Relaxed structures: BaNbO3

In BaNbO3, one Nb atom in 7 was replaced by Al or W. All runs used one cell of 35 atoms, in which the atoms and the lattice relaxed.

Al substituting for Nb in BaNbO3 (Pm-3m), 1 in 7, relaxed in r2SCAN:
{"group": "R-3", "cell": {"a": 15.224, "c": 7.051}, "sites": [["Al", "3b", 0, 0, 0.5], ["Ba", "3a", 0, 0, 0], ["Ba", "18f", 0.0468, 0.2346, 0.6653], ["Nb", "18f", 0.0465, 0.2363, 0.1699], ["O", "9e", 0, 0.5, 0], ["O", "18f", 0.0231, 0.6179, 0.3298], ["O", "18f", 0.0234, 0.1166, 0.3382], ["O", "18f", 0.0711, 0.8576, 0.9999]]}

Al substituting for Nb in BaNbO3 (Pm-3m), 1 in 7, relaxed in PBEsol:
{"group": "R-3", "cell": {"a": 15.13, "c": 7.009}, "sites": [["Al", "3b", 0, 0, 0.5], ["Ba", "3a", 0, 0, 0], ["Ba", "18f", 0.0468, 0.2346, 0.6653], ["Nb", "18f", 0.0465, 0.2363, 0.1699], ["O", "9e", 0, 0.5, 0], ["O", "18f", 0.0232, 0.618, 0.33], ["O", "18f", 0.0235, 0.1167, 0.3382], ["O", "18f", 0.0712, 0.8577, 0]]}

Al substituting for Nb in BaNbO3 (Pm-3m), 1 in 7, relaxed in HSE06:
{"group": "R-3", "cell": {"a": 15.159, "c": 7.021}, "sites": [["Al", "3b", 0, 0, 0.5], ["Ba", "3a", 0, 0, 0], ["Ba", "18f", 0.0469, 0.2345, 0.6654], ["Nb", "18f", 0.0468, 0.2366, 0.1693], ["O", "9e", 0, 0.5, 0], ["O", "18f", 0.0229, 0.6177, 0.3291], ["O", "18f", 0.0237, 0.1173, 0.3376], ["O", "18f", 0.0709, 0.8574, 0.9997]]}

W substituting for Nb in BaNbO3 (Pm-3m), 1 in 7, relaxed in r2SCAN:
{"group": "R-3", "cell": {"a": 15.308, "c": 7.085}, "sites": [["Ba", "3a", 0, 0, 0], ["Ba", "18f", 0.0476, 0.2384, 0.6667], ["Nb", "18f", 0.0471, 0.2367, 0.1684], ["O", "9e", 0, 0.5, 0], ["O", "18f", 0.0233, 0.6184, 0.3315], ["O", "18f", 0.0234, 0.1177, 0.3353], ["O", "18f", 0.0713, 0.8576, 0.9999], ["W", "3b", 0, 0, 0.5]]}

W substituting for Nb in BaNbO3 (Pm-3m), 1 in 7, relaxed in PBEsol:
{"group": "R-3", "cell": {"a": 15.208, "c": 7.038}, "sites": [["Ba", "3a", 0, 0, 0], ["Ba", "18f", 0.0477, 0.2385, 0.6669], ["Nb", "18f", 0.0471, 0.2368, 0.1684], ["O", "9e", 0, 0.5, 0], ["O", "18f", 0.0233, 0.6185, 0.3313], ["O", "18f", 0.0234, 0.1176, 0.3354], ["O", "18f", 0.0714, 0.8577, 0.9998], ["W", "3b", 0, 0, 0.5]]}

W substituting for Nb in BaNbO3 (Pm-3m), 1 in 7, relaxed in HSE06:
{"group": "R-3", "cell": {"a": 15.235, "c": 7.051}, "sites": [["Ba", "3a", 0, 0, 0], ["Ba", "18f", 0.0476, 0.2382, 0.6665], ["Nb", "18f", 0.0469, 0.2363, 0.1687], ["O", "9e", 0, 0.5, 0], ["O", "18f", 0.0232, 0.6184, 0.3314], ["O", "18f", 0.0235, 0.1184, 0.3342], ["O", "18f", 0.0712, 0.8575, 0.9997], ["W", "3b", 0, 0, 0.5]]}
